Relaxed structures: Co2NiSi6

A uniaxial stress strained Co2NiSi6 along [110]. Positive strain is tensile. Indices refer to the conventional cell of the ordered crystal (I4/mmm). On the cubic axes of the simpler crystal in which Co and Ni aren't told apart, [110] is of the type <100>. The atoms and the rest of the lattice relaxed, so that the only stress is the imposed one.

Co2NiSi6 (I4/mmm), -2% uniaxial strain along [110], relaxed in PBE:
{"group": "Fmmm", "cell": {"a": 5.265, "b": 5.413, "c": 16.262}, "sites": [["Co", "8i", 0, 0, 0.1659], ["Ni", "4b", 0, 0, 0.5], ["Si", "8f", 0.25, 0.25, 0.25], ["Si", "16j", 0.25, 0.25, 0.0854]]}

Co2NiSi6 (I4/mmm), -1% uniaxial strain along [110], relaxed in PBE:
{"group": "Fmmm", "cell": {"a": 5.318, "b": 5.393, "c": 16.198}, "sites": [["Co", "8i", 0, 0, 0.1659], ["Ni", "4b", 0, 0, 0.5], ["Si", "8f", 0.25, 0.25, 0.25], ["Si", "16j", 0.25, 0.25, 0.0853]]}

Co2NiSi6 (I4/mmm), +1% uniaxial strain along [110], relaxed in PBE:
{"group": "Fmmm", "cell": {"a": 5.352, "b": 5.426, "c": 16.078}, "sites": [["Co", "8i", 0, 0, 0.1658], ["Ni", "4b", 0, 0, 0.5], ["Si", "8f", 0.25, 0.25, 0.25], ["Si", "16j", 0.25, 0.25, 0.0853]]}

Co2NiSi6 (I4/mmm), +2% uniaxial strain along [110], relaxed in PBE:
{"group": "Fmmm", "cell": {"a": 5.332, "b": 5.48, "c": 16.018}, "sites": [["Co", "8i", 0, 0, 0.1658], ["Ni", "4b", 0, 0, 0.5], ["Si", "8f", 0.25, 0.25, 0.25], ["Si", "16j", 0.25, 0.25, 0.0852]]}

Co2NiSi6 (I4/mmm), +2% uniaxial strain along [110], other dimensions held, relaxed in PBE:
{"group": "Fmmm", "cell": {"a": 5.372, "b": 5.48, "c": 16.138}, "sites": [["Co", "8i", 0, 0, 0.1658], ["Ni", "4b", 0, 0, 0.5], ["Si", "8f", 0.25, 0.25, 0.25], ["Si", "16j", 0.25, 0.25, 0.0853]]}
